Relaxed structures: WMo2Si6

One point defect at a time was put into WMo2Si6: Mo vacancy; W-on-Mo antisite; Si-on-W antisite. The perfect cell has 36 atoms. Its lattice was held, and the atoms relaxed.

A neutral Mo vacancy in WMo2Si6 (C222), 36-atom cell, relaxed in PBEsol (VASP):
{"group": "C2", "cell": {"a": 9.159, "b": 13.162, "c": 9.153, "beta": 120.02}, "sites": [["Mo", "2a", 0, 0.1659, 0], ["Mo", "2a", 0, 0.6658, 0], ["Mo", "2b", 0, 0.1678, 0.5], ["Mo", "4c", 0.2481, 0.8335, 0.9977], ["Mo", "4c", 0.2487, 0.3346, 0.4968], ["Si", "4c", 0.0791, 0.9992, 0.4134], ["Si", "4c", 0.0804, 0.8268, 0.6596], ["Si", "4c", 0.0806, 0.3335, 0.67], ["Si", "4c", 0.0807, 0.3324, 0.1681], ["Si", "4c", 0.0814, 0.5067, 0.422], ["Si", "4c", 0.0818, 0.8342, 0.1668], ["Si", "4c", 0.0824, 0.4986, 0.9142], ["Si", "4c", 0.0825, 0.0008, 0.9112], ["Si", "4c", 0.1563, 0.6646, 0.825], ["Si", "4c", 0.1571, 0.6695, 0.3324], ["Si", "4c", 0.1649, 0.1669, 0.8321], ["Si", "4c", 0.1681, 0.1669, 0.3355], ["W", "4c", 0.249, 0.4985, 0.251], ["W", "4c", 0.2494, 0.0002, 0.2529]]}

A neutral W-on-Mo antisite in WMo2Si6 (C222), 36-atom cell, relaxed in PBEsol (VASP):
36
Lattice="-4.5793 0 6.5812 4.5793 0 6.5812 -4.5793 7.9252 0" pbc="T T T"
Si -1.125 0.651 2.198
Si -1.164 3.311 2.198
Si -3.41 4.607 2.196
Si -3.459 7.281 2.196
Si 1.124 0.654 4.381
Mo -1.145 1.981 4.389
Si -3.413 3.308 4.381
Si -1.164 4.613 4.384
W -3.434 5.944 4.387
Si -5.705 7.275 4.384
W -2.291 0.002 6.582
W 2.29 0.001 6.58
Si -4.58 1.307 6.582
Si 0.001 1.305 6.581
Si -2.291 2.657 6.581
Si 2.29 2.656 6.582
W -4.58 3.962 6.58
W 0.001 3.961 6.582
Si -6.868 5.266 6.582
Si -2.285 5.262 6.585
Si -4.584 6.625 6.585
Si -0.001 6.621 6.582
Si -1.122 0.651 8.779
Mo -3.436 1.984 8.775
Mo 1.146 1.979 8.775
Si -1.168 3.311 8.779
Si -3.415 4.615 8.778
Mo -5.722 5.943 8.774
Mo -1.147 5.945 8.774
Si -3.454 7.273 8.778
Si 1.123 0.651 10.964
Mo -1.145 1.981 10.968
Si -3.412 3.312 10.964
Si -1.168 4.613 10.963
Mo -3.434 5.944 10.971
Si -5.701 7.275 10.963

A neutral Si-on-W antisite in WMo2Si6 (C222), 36-atom cell, relaxed in PBEsol (VASP):
{"group": "F222", "cell": {"a": 9.159, "b": 13.162, "c": 15.85}, "sites": [["Mo", "16k", 0.1233, 0.1658, 0.6257], ["Mo", "16k", 0.1238, 0.1682, 0.125], ["Si", "4b", 0, 0, 0.5], ["Si", "8g", 0, 0, 0.1666], ["Si", "8g", 0, 0, 0.3297], ["Si", "16k", 0.1212, 0.167, 0.7914], ["Si", "16k", 0.1228, 0.1669, 0.2908], ["Si", "16k", 0.1251, 0.164, 0.4588], ["Si", "16k", 0.1281, 0.1678, 0.9591], ["Si", "16k", 0.2498, 0.0001, 0.0813], ["W", "4a", 0, 0, 0], ["W", "8i", 0.25, 0.0006, 0.75]]}
